Relaxed structures: Rh3Zn2Al

One point defect at a time was put into Rh3Zn2Al: Al vacancy; Zn vacancy (site 3 of 3). The perfect cell has 36 atoms. Its lattice was held, and the atoms relaxed.

Rh3Zn2Al (Cmmm), relaxed in PBEsol:
{"group": "Cmmm", "cell": {"a": 4.2, "b": 12.593, "c": 5.946}, "sites": [["Al", "4j", 0, 0.1655, 0.5], ["Rh", "4k", 0, 0, 0.252], ["Rh", "8n", 0, 0.3321, 0.2538], ["Zn", "2b", 0, 0.5, 0], ["Zn", "2c", 0, 0.5, 0.5], ["Zn", "4i", 0, 0.1666, 0]]}

A neutral Al vacancy in Rh3Zn2Al (Cmmm), 36-atom cell, relaxed in r2SCAN:
35
Lattice="-4.2131 0 5.9679 6.3196 -6.3155 0 6.3196 6.3155 0" pbc="T T T"
Zn 6.289 -4.21 0.008
Zn 4.213 -2.124 0
Zn 8.415 -2.081 0.016
Zn 2.098 -0.025 0.019
Zn 10.533 0.022 0
Zn 4.213 2.104 0
Rh 4.185 -4.193 1.55
Rh 2.109 -2.157 1.531
Rh 6.311 -2.123 1.534
Rh -0.009 0.002 1.523
Rh 4.218 -0.011 1.503
Rh 8.427 0.031 1.515
Rh 2.1 2.122 1.524
Rh 6.346 2.12 1.497
Rh 4.217 4.205 1.511
Zn 4.191 -6.292 2.995
Al 0.021 -2.116 2.971
Al 4.192 -2.116 2.997
Al 8.426 -2.074 2.984
Zn 2.107 -0.016 2.984
Zn 6.342 0.024 2.973
Al -0.019 2.093 3.002
Al 4.232 2.093 2.966
Rh 2.104 -2.157 4.437
Rh 4.222 0.002 4.445
Rh 2.113 2.122 4.444
Rh 6.348 2.122 4.418
Rh 4.222 4.193 4.434
Rh 4.187 -4.195 4.471
Rh 6.316 -2.11 4.457
Rh -0.005 -0.011 4.465
Rh 8.425 0.031 4.453
Zn 2.115 -0.025 5.948
Zn 4.244 2.105 5.96
Zn 2.117 4.234 5.952

A neutral Al vacancy in Rh3Zn2Al (Cmmm), 36-atom cell, relaxed in PBEsol:
35
Lattice="-4.1995 0 5.9464 6.2993 -6.2964 0 6.2993 6.2964 0" pbc="T T T"
Zn 6.266 -4.197 0.013
Zn 4.2 -2.122 0
Zn 8.388 -2.072 0.019
Zn 2.089 -0.026 0.019
Zn 10.499 0.023 0
Zn 4.2 2.098 0
Rh 4.163 -4.184 1.547
Rh 2.102 -2.153 1.523
Rh 6.29 -2.115 1.527
Rh -0.009 0.002 1.516
Rh 4.203 -0.012 1.493
Rh 8.401 0.041 1.513
Rh 2.093 2.115 1.516
Rh 6.332 2.112 1.488
Rh 4.205 4.194 1.502
Zn 4.18 -6.275 2.986
Al 0.023 -2.109 2.96
Al 4.177 -2.109 2.987
Al 8.399 -2.064 2.973
Zn 2.1 -0.018 2.973
Zn 6.319 0.022 2.961
Al -0.021 2.084 2.993
Al 4.221 2.084 2.953
Rh 2.098 -2.153 4.424
Rh 6.294 -2.102 4.444
Rh 4.208 0.002 4.431
Rh 8.397 0.041 4.434
Rh 2.107 2.115 4.431
Rh 6.336 2.113 4.399
Rh 4.209 4.181 4.42
Rh 4.167 -4.184 4.459
Rh -0.004 -0.012 4.454
Zn 2.11 -0.026 5.928
Zn 4.233 2.1 5.933
Zn 2.111 4.224 5.928

A neutral Zn vacancy (site 3 of 3) in Rh3Zn2Al (Cmmm), 36-atom cell, relaxed in r2SCAN:
35
Lattice="-4.2131 0 5.9679 6.3196 -6.3155 0 6.3196 6.3155 0" pbc="T T T"
Zn 6.298 -4.213 0.01
Zn 4.188 -2.129 0.006
Zn 8.426 -2.08 0
Zn 2.107 -0.023 0
Zn 10.514 0.023 0.006
Rh 4.178 -4.195 1.528
Rh 2.108 -2.164 1.512
Rh 6.31 -2.116 1.516
Rh -0.005 -0.01 1.506
Rh 4.219 -0.005 1.492
Rh 8.427 0.045 1.496
Rh 2.109 2.124 1.503
Rh 6.356 2.118 1.496
Rh 4.223 4.198 1.501
Al 0 -2.104 2.984
Al 4.207 -2.067 3.009
Al 8.432 -2.067 2.959
Zn 2.111 -0.016 2.967
Zn 6.32 0.007 2.984
Al 0 2.092 2.984
Al 4.238 2.093 2.96
Al 8.401 2.093 3.008
Zn 4.209 6.3 3.001
Rh 2.142 2.12 4.44
Rh 4.21 -4.192 4.465
Rh 2.096 -2.117 4.467
Rh 6.329 -2.116 4.452
Rh 0.005 -0.01 4.462
Rh 4.212 0.045 4.472
Rh 8.42 -0.005 4.476
Rh 6.283 2.118 4.472
Rh 4.211 4.151 4.456
Zn 2.125 0.023 5.962
Zn 0.022 2.103 5.958
Zn 2.132 4.186 5.962

A neutral Zn vacancy (site 3 of 3) in Rh3Zn2Al (Cmmm), 36-atom cell, relaxed in PBEsol:
35
Lattice="-4.1995 0 5.9464 6.2993 -6.2964 0 6.2993 6.2964 0" pbc="T T T"
Zn 6.277 -4.2 0.011
Zn 4.176 -2.121 0.006
Zn 8.399 -2.073 0
Zn 2.1 -0.023 0
Zn 10.483 0.02 0.006
Rh 4.16 -4.184 1.517
Rh 2.101 -2.16 1.5
Rh 6.29 -2.108 1.508
Rh -0.005 -0.01 1.498
Rh 4.205 -0.005 1.483
Rh 8.4 0.049 1.484
Rh 2.103 2.116 1.494
Rh 6.34 2.111 1.483
Rh 4.21 4.186 1.493
Al 8.406 -2.059 2.949
Al 4.225 2.085 2.949
Al 0 -2.098 2.973
Al 4.193 -2.059 2.998
Zn 2.105 -0.016 2.956
Zn 6.299 0.009 2.973
Al 0 2.084 2.973
Al 8.373 2.085 2.998
Zn 4.194 6.28 2.991
Rh 6.309 -2.108 4.438
Rh 0.005 -0.01 4.448
Rh 2.139 2.112 4.43
Rh 4.198 4.137 4.447
Rh 4.197 -4.18 4.452
Rh 2.09 -2.11 4.454
Rh 4.199 0.049 4.463
Rh 8.393 -0.005 4.463
Rh 6.259 2.111 4.463
Zn 2.116 0.02 5.94
Zn 0.023 2.097 5.936
Zn 2.123 4.176 5.94
